WHfS4 (R3m)

WHfS4 was modelled from WMoS4 (R3m; itself made from MoS2 by substitution) by replacing Mo by Hf.

How was it computed?
PBE+D3(BJ): plane-wave DFT (VASP), gave the structure

Computing times, on virtual CPUs of a shared server
Method | k-points | One run
PBE+D3(BJ) (VASP) | 13×13×13 | 4.2 min on 1 CPU
One run is the wall time to compute the 6-atom cell from scratch, at fixed geometry with those k-points, plus any analysis of its bands, orbitals and charges, which differs between methods.

The density of states is a broadened average over interpolated bands, and can be 20% or more from the value at the Fermi level itself. The formation energy's elemental references include the S8 molecule.

Where are the atoms?
The crystal is trigonal (R3m). Its primitive cell in extended XYZ format, in Å:
6
Lattice="-1.6606 2.8763 0 3.3212 0 0 0 -1.9175 -11.9644" pbc="T T T"
S 1.661 0.959 -1.522
S 1.661 -0.959 -10.457
S 0 0 -7.582
S 0 0 -4.354
Hf 0 1.918 -5.965
W 0 0 -0.006

What does the calculation predict?
Property | PBE+D3(BJ)
Formation energy (eV/atom) | −1.138
Volume per atom (Å³) | 19.05
Density of states at E_F (states/eV per atom) | 0.17

It has no band gap in PBE+D3(BJ), and the states at the Fermi level are mainly Hf d and S p.